Relaxed structures: LiCl

Films of LiCl with (001) faces were cut to different thicknesses. Each has the bulk's composition, and bare surfaces. The in-plane lattice was held at the bulk's, and all atoms relaxed.

The (001) surface of LiCl (Fm-3m), 5.1 Å film, relaxed in PBEsol (GPAW) (doubtful):
4
Lattice="3.5871 0 0 0 3.5871 0 0 0 15.5313" pbc="T T F"
Cl 0 0 6.422
Li 1.794 1.794 6.673
Li 0 0 8.858
Cl 1.794 1.794 9.109

The (001) surface of LiCl (Fm-3m), 7.6 Å film, relaxed in PBEsol (GPAW) (doubtful):
6
Lattice="3.5871 0 0 0 3.5871 0 0 0 18.0627" pbc="T T F"
Cl 0 0 6.441
Li 1.794 1.794 6.591
Li 0 0 9.031
Cl 1.794 1.794 9.031
Li 1.794 1.794 11.472
Cl 0 0 11.622

The (001) surface of LiCl (Fm-3m), 10.1 Å film, relaxed in PBEsol (GPAW) (doubtful):
8
Lattice="3.5871 0 0 0 3.5871 0 0 0 20.594" pbc="T T F"
Cl 0 0 6.423
Li 1.794 1.794 6.603
Li 0 0 8.957
Cl 1.794 1.794 9.042
Cl 0 0 11.552
Li 1.794 1.794 11.637
Li 0 0 13.991
Cl 1.794 1.794 14.171

The (001) surface of LiCl (Fm-3m), 12.7 Å film, relaxed in PBEsol (GPAW) (doubtful):
10
Lattice="3.5871 0 0 0 3.5871 0 0 0 23.1253" pbc="T T F"
Cl 0 0 6.419
Li 1.794 1.794 6.589
Li 0 0 8.967
Cl 1.794 1.794 9.027
Cl 0 0 11.563
Li 1.794 1.794 11.563
Cl 1.794 1.794 14.098
Li 0 0 14.158
Li 1.794 1.794 16.536
Cl 0 0 16.707
